Computed properties of Lu4S5O (C2)

This crystal was derived from Lu2S3 (R-3c) by replacing 16.7% of the S by O in an ordered pattern.

The geometry is from r2SCAN (our DFT code, 500 eV cutoff) under symmetry constraints. Single-point runs followed with the hybrid HSE06@PBE (GPAW). Values from PBEsol (our DFT code) follow a separate relaxation.

Computing times, on virtual CPUs of a shared Intel Xeon (Granite Rapids) server
Method | k-points | One run
r2SCAN (our DFT code) | 5×5×5 | 3.2 min on 2 CPUs
PBEsol (our DFT code) | 5×5×5 | 3.7 min on 1 CPU
HSE06@PBE (GPAW) | 3×3×3 | not given
One run is the wall time to compute the 10-atom cell from scratch, at fixed geometry with those k-points, plus any analysis of its bands, orbitals and charges, which differs between methods.

The formation energy's elemental references include the S8 molecule.

Property | r2SCAN | HSE06@PBE | PBEsol
Band gap (eV) | 2.74 | 3.48 | 2.18
Formation energy (eV/atom) | −2.510 | n/a | −2.232
Volume per atom (Å³) | 21.65 | n/a | 21.07
Mean static permittivity | 17.6 | n/a | 18.7
Bulk modulus (GPa) | n/a | n/a | 86
Harmonic-mean electron mass (m_e) | 0.794 | n/a | 0.720

In r2SCAN the gap is indirect; the valence edge is mainly S p; the conduction edge is mainly Lu d.

At 0 K, r2SCAN finds no imaginary vibration at the zone centre. Its r2SCAN energy of mixing from Lu2S3 and Lu2O3 in the R-3c structure is +80 meV/atom.

The crystal is monoclinic (C2). Its primitive cell in fractional coordinates:
a, b, c = 7.077, 6.793, 7.077 Å; α, β, γ = 56.42°, 54.33°, 56.42°
O 0.5411 0.25 0.9589
S 0.2645 0.9199 0.5441
S 0.9559 0.5801 0.2355
S 0.4474 0.75 0.0526
S 0.0492 0.4367 0.7468
S 0.7532 0.0633 0.4508
Lu 0.3739 0.3228 0.3387
Lu 0.1613 0.1772 0.1261
Lu 0.6403 0.5961 0.6868
Lu 0.8132 0.9039 0.8597